Relaxed structures: NiCuAl2

A uniaxial stress strained NiCuAl2 along [001]. Positive strain is tensile. Indices refer to the conventional cell of the ordered crystal (Imm2). On the hexagonal axes of the simpler crystal in which Ni and Cu aren't told apart, [001] is of the type <10-10>. The atoms and the rest of the lattice relaxed, so that the only stress is the imposed one.

NiCuAl2 (Imm2), -0.5% uniaxial strain along [001], relaxed in PBEsol (Quantum ESPRESSO) (doubtful):
{"group": "Imm2", "cell": {"a": 2.752, "b": 7.78, "c": 4.712}, "sites": [["Al", "4d", 0, 0.2563, 0.3313], ["Cu", "2b", 0, 0.5, 0.6749], ["Ni", "2a", 0, 0, 0.6624]]}

NiCuAl2 (Imm2), +0.5% uniaxial strain along [001], relaxed in PBEsol (Quantum ESPRESSO) (doubtful):
{"group": "Imm2", "cell": {"a": 2.743, "b": 7.764, "c": 4.759}, "sites": [["Al", "4d", 0, 0.2566, 0.3324], ["Cu", "2b", 0, 0.5, 0.6745], ["Ni", "2a", 0, 0, 0.6608]]}

NiCuAl2 (Imm2), +1% uniaxial strain along [001], relaxed in PBEsol (Quantum ESPRESSO) (doubtful):
{"group": "Imm2", "cell": {"a": 2.738, "b": 7.756, "c": 4.783}, "sites": [["Al", "4d", 0, 0.2567, 0.6672], ["Cu", "2b", 0, 0.5, 0.3256], ["Ni", "2a", 0, 0, 0.3401]]}

NiCuAl2 (Imm2), +1% uniaxial strain along [001], other dimensions held, relaxed in PBEsol (Quantum ESPRESSO) (doubtful):
{"group": "Imm2", "cell": {"a": 2.747, "b": 7.772, "c": 4.783}, "sites": [["Al", "4d", 0, 0.2568, 0.3326], ["Cu", "2b", 0, 0.5, 0.6747], ["Ni", "2a", 0, 0, 0.6601]]}
